Relaxed structures: ScAlTa2O8

In ScAlTa2O8, every Sc atom was replaced by La or Lu. Each began in the structure of ScAlTa2O8, and the atoms and the lattice relaxed within its symmetry.

ScAlTa2O8 (Imm2), relaxed in r2SCAN:
{"group": "Imm2", "cell": {"a": 6.588, "b": 6.616, "c": 6.101}, "sites": [["Al", "2a", 0, 0, 0.7512], ["O", "4c", 0.1998, 0.5, 0.7398], ["O", "4c", 0.2056, 0.5, 0.266], ["O", "4d", 0, 0.188, 0.9974], ["O", "4d", 0, 0.1923, 0.5079], ["Sc", "2b", 0, 0.5, 0.9994], ["Ta", "2a", 0, 0, 0.2381], ["Ta", "2b", 0, 0.5, 0.4892]]}

ScAlTa2O8 (Imm2), relaxed in r2SCAN+D3(BJ):
{"group": "Imm2", "cell": {"a": 6.571, "b": 6.598, "c": 6.09}, "sites": [["Al", "2a", 0, 0, 0.7513], ["O", "4c", 0.1998, 0.5, 0.74], ["O", "4c", 0.2059, 0.5, 0.2658], ["O", "4d", 0, 0.1882, 0.997], ["O", "4d", 0, 0.1923, 0.5081], ["Sc", "2b", 0, 0.5, 0.9996], ["Ta", "2a", 0, 0, 0.2382], ["Ta", "2b", 0, 0.5, 0.4892]]}

LaAlTa2O8 (Imm2), relaxed in PBEsol:
{"group": "Imm2", "cell": {"a": 6.384, "b": 7.003, "c": 7.003}, "sites": [["Al", "2a", 0, 0, 0.8535], ["La", "2b", 0, 0.5, 0.9959], ["O", "4c", 0.1951, 0.5, 0.7014], ["O", "4c", 0.2283, 0.5, 0.2862], ["O", "4d", 0, 0.1811, 0.0299], ["O", "4d", 0, 0.2095, 0.4402], ["Ta", "2a", 0, 0, 0.2577], ["Ta", "2b", 0, 0.5, 0.4774]]}

LaAlTa2O8 (Imm2), relaxed in r2SCAN+D3(BJ):
{"group": "Imm2", "cell": {"a": 6.364, "b": 6.996, "c": 7.038}, "sites": [["Al", "2a", 0, 0, 0.8551], ["La", "2b", 0, 0.5, 0.9962], ["O", "4c", 0.1951, 0.5, 0.7005], ["O", "4c", 0.2297, 0.5, 0.287], ["O", "4d", 0, 0.1803, 0.03], ["O", "4d", 0, 0.2091, 0.4398], ["Ta", "2a", 0, 0, 0.2571], ["Ta", "2b", 0, 0.5, 0.4768]]}

LuAlTa2O8 (Imm2), relaxed in PBEsol:
{"group": "Imm2", "cell": {"a": 6.631, "b": 6.709, "c": 6.203}, "sites": [["Al", "2a", 0, 0, 0.7543], ["Lu", "2b", 0, 0.5, 0.9996], ["O", "4c", 0.2019, 0.5, 0.73], ["O", "4c", 0.2091, 0.5, 0.2742], ["O", "4d", 0, 0.1826, 0.9994], ["O", "4d", 0, 0.1919, 0.5054], ["Ta", "2a", 0, 0, 0.2386], ["Ta", "2b", 0, 0.5, 0.4894]]}

LuAlTa2O8 (Imm2), relaxed in r2SCAN+D3(BJ):
{"group": "Imm2", "cell": {"a": 6.613, "b": 6.698, "c": 6.207}, "sites": [["Al", "2a", 0, 0, 0.7544], ["Lu", "2b", 0, 0.5, 0.9998], ["O", "4c", 0.2021, 0.5, 0.73], ["O", "4c", 0.2094, 0.5, 0.2744], ["O", "4d", 0, 0.1822, 0.9989], ["O", "4d", 0, 0.1918, 0.5061], ["Ta", "2a", 0, 0, 0.2378], ["Ta", "2b", 0, 0.5, 0.4892]]}

LuAlTa2O8 (Imm2), held on the lattice of ScAlTa2O8, relaxed in r2SCAN:
{"group": "Imm2", "cell": {"a": 6.588, "b": 6.616, "c": 6.101}, "sites": [["Al", "2a", 0, 0, 0.7537], ["Lu", "2b", 0, 0.5, 0], ["O", "4c", 0.2033, 0.5, 0.7309], ["O", "4c", 0.2105, 0.5, 0.2732], ["O", "4d", 0, 0.1829, 0.9963], ["O", "4d", 0, 0.192, 0.5085], ["Ta", "2a", 0, 0, 0.239], ["Ta", "2b", 0, 0.5, 0.4893]]}

LuAlTa2O8 (Imm2), held on the lattice of ScAlTa2O8, relaxed in PBEsol:
{"group": "Imm2", "cell": {"a": 6.586, "b": 6.611, "c": 6.087}, "sites": [["Al", "2a", 0, 0, 0.7536], ["Lu", "2b", 0, 0.5, 0], ["O", "4c", 0.2031, 0.5, 0.731], ["O", "4c", 0.2107, 0.5, 0.2728], ["O", "4d", 0, 0.1833, 0.9964], ["O", "4d", 0, 0.1923, 0.5083], ["Ta", "2a", 0, 0, 0.2399], ["Ta", "2b", 0, 0.5, 0.4894]]}

LuAlTa2O8 (Imm2), held on the lattice of ScAlTa2O8, relaxed in r2SCAN+D3(BJ):
{"group": "Imm2", "cell": {"a": 6.571, "b": 6.598, "c": 6.09}, "sites": [["Al", "2a", 0, 0, 0.7536], ["Lu", "2b", 0, 0.5, 0.0001], ["O", "4c", 0.2033, 0.5, 0.7311], ["O", "4c", 0.2109, 0.5, 0.273], ["O", "4d", 0, 0.183, 0.996], ["O", "4d", 0, 0.1921, 0.5088], ["Ta", "2a", 0, 0, 0.2392], ["Ta", "2b", 0, 0.5, 0.4893]]}
